Mg2ZrS3O (Cm)

Mg2ZrS3O was derived from Mg2ZrO4 (C2/m) by replacing 75% of the O by S in an ordered pattern.

r2SCAN: meta-GGA DFT (our DFT code), gave the structure
HSE06: hybrid DFT (VASP), at the r2SCAN geometry
PBEsol: plane-wave DFT (our DFT code), relaxed for itself

Computing times, on virtual CPUs of a shared AMD EPYC server
Method | k-points | One run
r2SCAN (our DFT code) | 9×9×6 | 2.2 min on 1 CPU
PBEsol (our DFT code) | 9×9×6 | 79 s on 1 CPU
M05 (VASP) | 5×5×3 | not given
HSE06 (VASP) | 5×5×3 | not given
One run is the wall time to compute the 7-atom cell from scratch, at fixed geometry with those k-points, plus any analysis of its bands, orbitals and charges, which differs between methods.

The cell's proportions changed by 24% as it relaxed. The formation energy's elemental references include the S8 molecule.

The crystal is monoclinic (Cm). Its primitive cell in fractional coordinates:
a, b, c = 7.386, 7.386, 5.785 Å; α, β, γ = 97.81°, 97.81°, 28.53°
S 0.1692 0.1692 0.3012
S 0.8561 0.8561 0.7383
S 0.4566 0.4566 0.2254
O 0.5614 0.5614 0.812
Mg 0.3342 0.3342 0.4696
Mg 0.6043 0.6043 0.4995
Zr 0.0181 0.0181 0.954

Zr has 2 O at 2.12 and 4 S at 2.47 to 2.74 Å.

At 0 K, r2SCAN finds no imaginary vibration at the zone centre.

Band gap (eV): r2SCAN gives 2.42, HSE06 gives 3.09, PBEsol gives 1.97
Formation energy (eV/atom): r2SCAN gives −1.975, PBEsol gives −1.749
Volume per atom (Å³): r2SCAN gives 21.32, PBEsol gives 20.76
Mean static permittivity: r2SCAN gives 13.0, PBEsol gives 13.5
Bulk modulus (GPa): PBEsol gives 26
Harmonic-mean hole mass (m_e): r2SCAN gives 0.69, PBEsol gives 0.63

In r2SCAN the gap is indirect; the valence edge is mainly S p; the conduction edge is mainly Zr d. M05 typically makes a semiconductor's gap 0.8 eV too wide. The hybrid M05 in the program VASP disagrees on the band gap, giving 4.03 eV.